Zr3V3As2 (R32)

Zr3V3As2 was built from Nb3V3As2 (R32; itself made from V3Sb by substitution) by replacing Nb by Zr.

We optimised the atoms and lattice with plane-wave PBE in GPAW, keeping the symmetry. We then ran LAK (VASP) on the result. For comparison we relaxed it with the machine-learned potential PET-MAD-S 1.6.

Computing times, on virtual CPUs of a shared server
Method | k-points | One run
PBE (GPAW) | 8×8×8 | 4.2 min on 2 CPUs
LAK (VASP) | 8×8×8 | not given
PET-MAD-S 1.6 | n/a | under 1 s on 1 CPU
One run is the wall time to compute the 8-atom cell from scratch, at fixed geometry with those k-points, plus any analysis of its bands, orbitals and charges, which differs between methods.

The density of states is a broadened average over interpolated bands, and can be 20% or more from the value at the Fermi level itself.

The crystal is trigonal (R32). Its primitive cell in POSCAR format:
Zr3V3As2
1.0
3.5956 2.0759 -3.0219
0 -4.1518 -3.0219
-3.5956 2.0759 -3.0219
V As Zr
3 2 3
Direct
0.2709 0.5 0.7291
0.5 0.7291 0.2709
0.7291 0.2709 0.5
0.2473 0.2473 0.2473
0.7527 0.7527 0.7527
0.2532 0 0.7468
0 0.7468 0.2532
0.7468 0.2532 0

At 0 K, PET-MAD-S 1.6 finds no imaginary vibration in a supercell of 64 atoms.

Property | Method and value
Formation energy (eV/atom) | PBE gives −0.272, PET-MAD-S 1.6 gives −0.351
Volume per atom (Å³) | PBE gives 16.92, PET-MAD-S 1.6 gives 16.79
Bulk modulus (GPa) | PET-MAD-S 1.6 gives 113
Density of states at E_F (states/eV per atom) | PBE gives 1.34, LAK gives 1.16

It has no band gap in PBE, and the states at the Fermi level are mainly V d and Zr d.